Relaxed structures: RuRh7Pt4

The amount of Au in RuRh7Pt4 was varied, by putting it in place of one Rh atom (site 4 of 4) in cells of 48 and 12 atoms. In each cell the atoms and the lattice relaxed.

RuRh7Pt4 (P-3m1), relaxed in PBEsol (our DFT code):
{"group": "P-3m1", "cell": {"a": 2.707, "c": 26.503}, "sites": [["Pt", "2d", "1/3", "2/3", 0.5842], ["Pt", "2d", "1/3", "2/3", 0.8341], ["Rh", "1b", 0, 0, 0.5], ["Rh", "2c", 0, 0, 0.251], ["Rh", "2d", "1/3", "2/3", 0.0798], ["Rh", "2d", "1/3", "2/3", 0.3311], ["Ru", "1a", 0, 0, 0]]}

RuRh7Pt4 (P-3m1), relaxed in AM05 (VASP):
{"group": "P-3m1", "cell": {"a": 2.697, "c": 26.413}, "sites": [["Pt", "2d", "1/3", "2/3", 0.5843], ["Pt", "2d", "1/3", "2/3", 0.8342], ["Rh", "1b", 0, 0, 0.5], ["Rh", "2c", 0, 0, 0.251], ["Rh", "2d", "1/3", "2/3", 0.0797], ["Rh", "2d", "1/3", "2/3", 0.3311], ["Ru", "1a", 0, 0, 0]]}

RuRh7Pt4 (P-3m1), relaxed in r2SCAN+SOC (our DFT code):
{"group": "P-3m1", "cell": {"a": 2.721, "c": 26.665}, "sites": [["Pt", "2d", "1/3", "2/3", 0.5843], ["Pt", "2d", "1/3", "2/3", 0.8342], ["Rh", "1b", 0, 0, 0.5], ["Rh", "2c", 0, 0, 0.2511], ["Rh", "2d", "1/3", "2/3", 0.0797], ["Rh", "2d", "1/3", "2/3", 0.3311], ["Ru", "1a", 0, 0, 0]]}

RuRh7Pt4 (P-3m1), relaxed in HSE06 (our DFT code):
{"group": "P-3m1", "cell": {"a": 2.706, "c": 26.542}, "sites": [["Pt", "2d", "1/3", "2/3", 0.5848], ["Pt", "2d", "1/3", "2/3", 0.8338], ["Rh", "1b", 0, 0, 0.5], ["Rh", "2c", 0, 0, 0.2519], ["Rh", "2d", "1/3", "2/3", 0.0794], ["Rh", "2d", "1/3", "2/3", 0.3304], ["Ru", "1a", 0, 0, 0]]}

RuRh7Pt4 (P-3m1), relaxed in HISS (our DFT code):
{"group": "P-3m1", "cell": {"a": 2.7, "c": 26.452}, "sites": [["Pt", "2d", "1/3", "2/3", 0.5851], ["Pt", "2d", "1/3", "2/3", 0.8336], ["Rh", "1b", 0, 0, 0.5], ["Rh", "2c", 0, 0, 0.2523], ["Rh", "2d", "1/3", "2/3", 0.0794], ["Rh", "2d", "1/3", "2/3", 0.3299], ["Ru", "1a", 0, 0, 0]]}

Au substituting for Rh (site 4 of 4) in RuRh7Pt4 (P-3m1), 3.57% Au, relaxed in r2SCAN (our DFT code):
{"group": "P3m1", "cell": {"a": 5.448, "c": 26.74}, "sites": [["Au", "1a", 0, 0, 0.332], ["Pt", "1a", 0, 0, 0.5851], ["Pt", "1a", 0, 0, 0.8342], ["Pt", "1c", "2/3", "1/3", 0.164], ["Pt", "1c", "2/3", "1/3", 0.4155], ["Pt", "3d", 0, 0.5, 0.8341], ["Pt", "3d", 0.1669, 0.3338, 0.1649], ["Pt", "3d", 0.168, 0.336, 0.4177], ["Pt", "3d", 0.5001, 0.0003, 0.5852], ["Rh", "1a", 0, 0, 0.0788], ["Rh", "1b", "1/3", "2/3", 0.2513], ["Rh", "1b", "1/3", "2/3", 0.5023], ["Rh", "1b", "1/3", "2/3", 0.749], ["Rh", "1c", "2/3", "1/3", 0.6693], ["Rh", "1c", "2/3", "1/3", 0.9201], ["Rh", "3d", 0.0004, 0.5002, 0.3306], ["Rh", "3d", 0.1666, 0.3333, 0.9201], ["Rh", "3d", 0.1667, 0.3333, 0.6696], ["Rh", "3d", 0.3333, 0.1666, 0.749], ["Rh", "3d", 0.3343, 0.1672, 0.501], ["Rh", "3d", 0.3378, 0.1689, 0.249], ["Rh", "3d", 0.5003, 0.0005, 0.0788], ["Ru", "1b", "1/3", "2/3", 0.9995], ["Ru", "3d", 0.3329, 0.1665, 0.9995]]}

Au substituting for Rh (site 4 of 4) in RuRh7Pt4 (P-3m1), 3.57% Au, relaxed in PBEsol (our DFT code):
{"group": "P3m1", "cell": {"a": 5.42, "c": 26.568}, "sites": [["Au", "1a", 0, 0, 0.3318], ["Pt", "1a", 0, 0, 0.585], ["Pt", "1a", 0, 0, 0.8342], ["Pt", "1c", "2/3", "1/3", 0.1642], ["Pt", "1c", "2/3", "1/3", 0.4157], ["Pt", "3d", 0.0001, 0.5, 0.8341], ["Pt", "3d", 0.1668, 0.3337, 0.165], ["Pt", "3d", 0.1679, 0.3359, 0.4176], ["Pt", "3d", 0.5001, 0.0003, 0.5851], ["Rh", "1a", 0, 0, 0.0791], ["Rh", "1b", "1/3", "2/3", 0.2509], ["Rh", "1b", "1/3", "2/3", 0.5021], ["Rh", "1b", "1/3", "2/3", 0.7492], ["Rh", "1c", "2/3", "1/3", 0.6692], ["Rh", "1c", "2/3", "1/3", 0.9199], ["Rh", "3d", 0.0004, 0.5002, 0.3308], ["Rh", "3d", 0.1666, 0.3333, 0.6694], ["Rh", "3d", 0.1667, 0.3333, 0.9199], ["Rh", "3d", 0.3333, 0.1667, 0.7492], ["Rh", "3d", 0.3342, 0.1671, 0.501], ["Rh", "3d", 0.3377, 0.1688, 0.249], ["Rh", "3d", 0.5002, 0.0004, 0.0791], ["Ru", "1b", "1/3", "2/3", 0.9995], ["Ru", "3d", 0.3332, 0.1666, 0.9995]]}

Au substituting for Rh (site 4 of 4) in RuRh7Pt4 (P-3m1), 3.57% Au, relaxed in r2SCAN+SOC (our DFT code):
{"group": "P3m1", "cell": {"a": 5.448, "c": 26.731}, "sites": [["Au", "1a", 0, 0, 0.3319], ["Pt", "1a", 0, 0, 0.585], ["Pt", "1a", 0, 0, 0.8342], ["Pt", "1c", "2/3", "1/3", 0.1641], ["Pt", "1c", "2/3", "1/3", 0.4155], ["Pt", "3d", 0, 0.5, 0.8342], ["Pt", "3d", 0.1669, 0.3337, 0.1649], ["Pt", "3d", 0.168, 0.3359, 0.4177], ["Pt", "3d", 0.5001, 0.0003, 0.5851], ["Rh", "1a", 0, 0, 0.079], ["Rh", "1b", "1/3", "2/3", 0.2511], ["Rh", "1b", "1/3", "2/3", 0.5021], ["Rh", "1b", "1/3", "2/3", 0.7492], ["Rh", "1c", "2/3", "1/3", 0.6693], ["Rh", "1c", "2/3", "1/3", 0.92], ["Rh", "3d", 0.0004, 0.5002, 0.3308], ["Rh", "3d", 0.1666, 0.3333, 0.6695], ["Rh", "3d", 0.1667, 0.3333, 0.92], ["Rh", "3d", 0.3333, 0.1666, 0.7492], ["Rh", "3d", 0.3343, 0.1672, 0.501], ["Rh", "3d", 0.3376, 0.1688, 0.2489], ["Rh", "3d", 0.5002, 0.0004, 0.0789], ["Ru", "1b", "1/3", "2/3", 0.9995], ["Ru", "3d", 0.3332, 0.1666, 0.9995]]}

Au substituting for Rh (site 4 of 4) in RuRh7Pt4 (P-3m1), 3.57% Au, relaxed in HSE06 (our DFT code):
{"group": "P3m1", "cell": {"a": 5.417, "c": 26.67}, "sites": [["Au", "1a", 0, 0, 0.3324], ["Pt", "1a", 0, 0, 0.586], ["Pt", "1a", 0, 0, 0.8342], ["Pt", "1c", "2/3", "1/3", 0.1633], ["Pt", "1c", "2/3", "1/3", 0.4148], ["Pt", "3d", 0.0001, 0.5, 0.8341], ["Pt", "3d", 0.1668, 0.3337, 0.1648], ["Pt", "3d", 0.1682, 0.3364, 0.4174], ["Pt", "3d", 0.5002, 0.0003, 0.5859], ["Rh", "1a", 0, 0, 0.0784], ["Rh", "1b", "1/3", "2/3", 0.252], ["Rh", "1b", "1/3", "2/3", 0.5024], ["Rh", "1b", "1/3", "2/3", 0.7487], ["Rh", "1c", "2/3", "1/3", 0.6702], ["Rh", "1c", "2/3", "1/3", 0.9204], ["Rh", "3d", 0.0004, 0.5002, 0.3299], ["Rh", "3d", 0.1666, 0.3331, 0.9204], ["Rh", "3d", 0.1667, 0.3334, 0.6704], ["Rh", "3d", 0.3332, 0.1666, 0.7486], ["Rh", "3d", 0.3343, 0.1672, 0.5012], ["Rh", "3d", 0.3376, 0.1688, 0.2492], ["Rh", "3d", 0.5004, 0.0007, 0.0781], ["Ru", "1b", "1/3", "2/3", 0.9994], ["Ru", "3d", 0.3319, 0.1659, 0.9993]]}

Au substituting for Rh (site 4 of 4) in RuRh7Pt4 (P-3m1), 3.57% Au, relaxed in HISS (our DFT code):
{"group": "P3m1", "cell": {"a": 5.396, "c": 26.65}, "sites": [["Au", "1a", 0, 0, 0.3325], ["Pt", "1a", 0, 0, 0.5865], ["Pt", "1a", 0, 0, 0.8341], ["Pt", "1c", "2/3", "1/3", 0.1633], ["Pt", "1c", "2/3", "1/3", 0.4147], ["Pt", "3d", 0.0001, 0.5, 0.8339], ["Pt", "3d", 0.1667, 0.3335, 0.1649], ["Pt", "3d", 0.1683, 0.3366, 0.4171], ["Pt", "3d", 0.5001, 0.0002, 0.5863], ["Rh", "1a", 0, 0, 0.0782], ["Rh", "1b", "1/3", "2/3", 0.2523], ["Rh", "1b", "1/3", "2/3", 0.5023], ["Rh", "1b", "1/3", "2/3", 0.7483], ["Rh", "1c", "2/3", "1/3", 0.6707], ["Rh", "1c", "2/3", "1/3", 0.9203], ["Rh", "3d", 0.0001, 0.5, 0.3293], ["Rh", "3d", 0.1665, 0.333, 0.9204], ["Rh", "3d", 0.1667, 0.3335, 0.6708], ["Rh", "3d", 0.3331, 0.1665, 0.7483], ["Rh", "3d", 0.3341, 0.167, 0.5014], ["Rh", "3d", 0.337, 0.1685, 0.2495], ["Rh", "3d", 0.5005, 0.0009, 0.078], ["Ru", "1b", "1/3", "2/3", 0.9994], ["Ru", "3d", 0.3331, 0.1666, 0.9992]]}

Au substituting for Rh (site 4 of 4) in RuRh7Pt4 (P-3m1), 14.3% Au, relaxed in r2SCAN (our DFT code):
12
Lattice="2.7302 0 0 -1.3651 2.3644 0 0 0 27.0483" pbc="T T T"
Rh 0 1.576 2.054
Pt 1.365 0.788 4.339
Rh 0 0 6.581
Au 0 1.576 8.951
Pt 1.365 0.788 11.425
Rh 0 0 13.683
Pt 0 1.576 15.917
Rh 1.365 0.788 18.167
Rh 0 0 20.291
Pt 0 1.576 22.565
Rh 1.365 0.788 24.86
Ru 0 0 26.98

Au substituting for Rh (site 4 of 4) in RuRh7Pt4 (P-3m1), 14.3% Au, relaxed in PBEsol (our DFT code):
12
Lattice="2.7171 0 0 -1.3586 2.3531 0 0 0 26.8317" pbc="T T T"
Rh 0 1.569 2.054
Pt 1.359 0.784 4.32
Rh 0 0 6.542
Au 0 1.569 8.884
Pt 1.359 0.784 11.321
Rh 0 0 13.559
Pt 0 1.569 15.777
Rh 1.359 0.784 18.011
Rh 0 0 20.129
Pt 0 1.569 22.383
Rh 1.359 0.784 24.656
Ru 0 0 26.771

Au substituting for Rh (site 4 of 4) in RuRh7Pt4 (P-3m1), 14.3% Au, relaxed in AM05 (VASP):
12
Lattice="2.7084 0 0 -1.3542 2.3455 0 0 0 26.7389" pbc="T T T"
Rh 0 1.564 2.044
Pt 1.354 0.782 4.302
Rh 0 0 6.517
Au 0 1.564 8.853
Pt 1.354 0.782 11.283
Rh 0 0 13.512
Pt 0 1.564 15.723
Rh 1.354 0.782 17.95
Rh 0 0 20.06
Pt 0 1.564 22.307
Rh 1.354 0.782 24.573
Ru 0 0 26.678

Au substituting for Rh (site 4 of 4) in RuRh7Pt4 (P-3m1), 14.3% Au, relaxed in r2SCAN+SOC (our DFT code):
12
Lattice="2.7311 0 0 -1.3655 2.3652 0 0 0 27.0127" pbc="T T T"
Rh 0 1.577 2.06
Pt 1.366 0.788 4.343
Rh 0 0 6.579
Au 0 1.577 8.941
Pt 1.366 0.788 11.403
Rh 0 0 13.656
Pt 0 1.577 15.887
Rh 1.366 0.788 18.136
Rh 0 0 20.266
Pt 0 1.577 22.535
Rh 1.366 0.788 24.826
Ru 0 0 26.95

Au substituting for Rh (site 4 of 4) in RuRh7Pt4 (P-3m1), 14.3% Au, relaxed in HSE06 (our DFT code):
12
Lattice="2.7175 0 0 -1.3588 2.3535 0 0 0 26.9266" pbc="T T T"
Rh 0 1.569 2.033
Pt 1.359 0.784 4.317
Rh 0 0 6.553
Au 0 1.569 8.916
Pt 1.359 0.784 11.375
Rh 0 0 13.632
Pt 0 1.569 15.857
Rh 1.359 0.784 18.096
Rh 0 0 20.183
Pt 0 1.569 22.453
Rh 1.359 0.784 24.75
Ru 0 0 26.858

Au substituting for Rh (site 4 of 4) in RuRh7Pt4 (P-3m1), 14.3% Au, relaxed in HISS (our DFT code):
12
Lattice="2.7077 0 0 -1.3538 2.3449 0 0 0 26.9109" pbc="T T T"
Rh 0 1.563 2.012
Pt 1.354 0.782 4.298
Rh 0 0 6.541
Au 0 1.563 8.912
Pt 1.354 0.782 11.373
Rh 0 0 13.641
Pt 0 1.563 15.871
Rh 1.354 0.782 18.109
Rh 0 0 20.166
Pt 0 1.563 22.433
Rh 1.354 0.782 24.729
Ru 0 0 26.833
